Crystal record: WAu4 (I4/mmm)

WAu4 was built from NbAu4 (I4/mmm) by replacing Nb by W.

How was it computed?
r2SCAN: meta-GGA DFT (our DFT code), gave the structure
HSE06: hybrid DFT (our DFT code), relaxed for itself
PBEsol: plane-wave DFT (VASP), relaxed for itself
r2SCAN+D3(BJ)+SOC: meta-GGA DFT (our DFT code), relaxed for itself

Computing times, on virtual CPUs of a shared AMD EPYC server
Method | k-points | One run
r2SCAN (our DFT code) | 12×12×12 | 81 s on 1 CPU
r2SCAN (VASP) | 12×12×12 | not given
PBEsol (VASP) | 12×12×12 | not given
rMS-RPBEl (VASP) | 12×12×12 | not given
r2SCAN+D3(BJ)+SOC (our DFT code) | 12×12×12 | 1.8 min on 2 CPUs
HSE06 (our DFT code) | 10×10×10 | 33 s on 12 CPUs
One run is the wall time to compute the 5-atom cell from scratch, at fixed geometry with those k-points, plus any analysis of its bands, orbitals and charges, which differs between methods.

HSE06 tends to make a metal's bands too wide and its moments too large, so a GGA is often nearer to measurement. The density of states is a broadened average over interpolated bands, and can be 20% or more from the value at the Fermi level itself.

Where are the atoms?
data_WAu4
_symmetry_space_group_name_H-M 'I4/mmm'
_symmetry_Int_Tables_number 139
_cell_length_a 2.85
_cell_length_b 2.85
_cell_length_c 20.943
_cell_angle_alpha 90
_cell_angle_beta 90
_cell_angle_gamma 90
loop_
_atom_site_label
_atom_site_fract_x
_atom_site_fract_y
_atom_site_fract_z
W1 0 0 0
Au1 0 0 0.1985
Au2 0 0 0.4048

What does the calculation predict?
Method | Formation energy (eV/atom) | Volume per atom (Å³) | Density of states at E_F (states/eV per atom)
r2SCAN | 0.196 | 17.01 | 0.46
HSE06 | 0.238 | 16.95 | 0.40
PBEsol | 0.152 | 16.59 | 0.49
r2SCAN+D3(BJ)+SOC | 0.186 | 16.62 | 0.47

It has no band gap in r2SCAN, and the states at the Fermi level are mainly W d and Au d. It has none in HSE06 either. With 15×15×15 k-points in place of 12×12×12, r2SCAN gives a density of states at E_F of 0.41 states/eV per atom.

What is known of its stability?
At 0 K, the machine-learned potential SevenNet-l3i5 finds almost no stiffness against one strain. In r2SCAN it is unstable against its elements.